Monoclinic CuCdZn2O4 from first principles

This crystal was built from MgCdZn2O4 (Pm; itself made from MgZnO2 by substitution) by replacing Mg by Cu.

The geometry is from PBEsol (VASP, 520 eV cutoff) under symmetry constraints. Values from the machine-learned potential MACE-MPA-0 follow a separate relaxation.

Computing times, on virtual CPUs of a shared server
Method | k-points | One run
PBEsol (VASP) | 7×10×6 | 4.8 min on 4 CPUs
MACE-MPA-0 | n/a | under 1 s on 1 CPU
One run is the wall time to compute the 8-atom cell from scratch, at fixed geometry with those k-points, plus any analysis of its bands, orbitals and charges, which differs between methods.

The density of states is a broadened average over interpolated bands, and can be 20% or more from the value at the Fermi level itself. PBEsol often misses the gap of magnetic compounds like this one. The spins were started parallel, and another order may lie lower.

{"space_group": "Pm (No. 6)", "abc_angstrom": [5.366, 3.371, 5.571], "angles": [90, 95.66, 90], "sites": [["O", "1a", 0.8723, 0, 0.7935], ["O", "1b", 0.3861, 0.5, 0.7194], ["O", "1b", 0.911, 0.5, 0.3149], ["O", "1a", 0.3512, 0, 0.1438], ["Cu", "1a", 0.5155, 0, 0.8539], ["Zn", "1b", 0.0147, 0.5, 0.6712], ["Zn", "1a", 0.9888, 0, 0.148], ["Cd", "1b", 0.5044, 0.5, 0.3552]]}

At 0 K, MACE-MPA-0 finds no imaginary vibration in a supercell of 32 atoms.

Property | PBEsol | MACE-MPA-0
Formation energy (eV/atom) | −1.059 | −1.163
Spin moment per atom (μB) | 0.13 | n/a
Volume per atom (Å³) | 12.54 | 13.26
Bulk modulus (GPa) | n/a | 112
Density of states at E_F (states/eV per atom) | 0.25 | n/a

It has no band gap in PBEsol, and the states at the Fermi level are mainly Cu d and O p.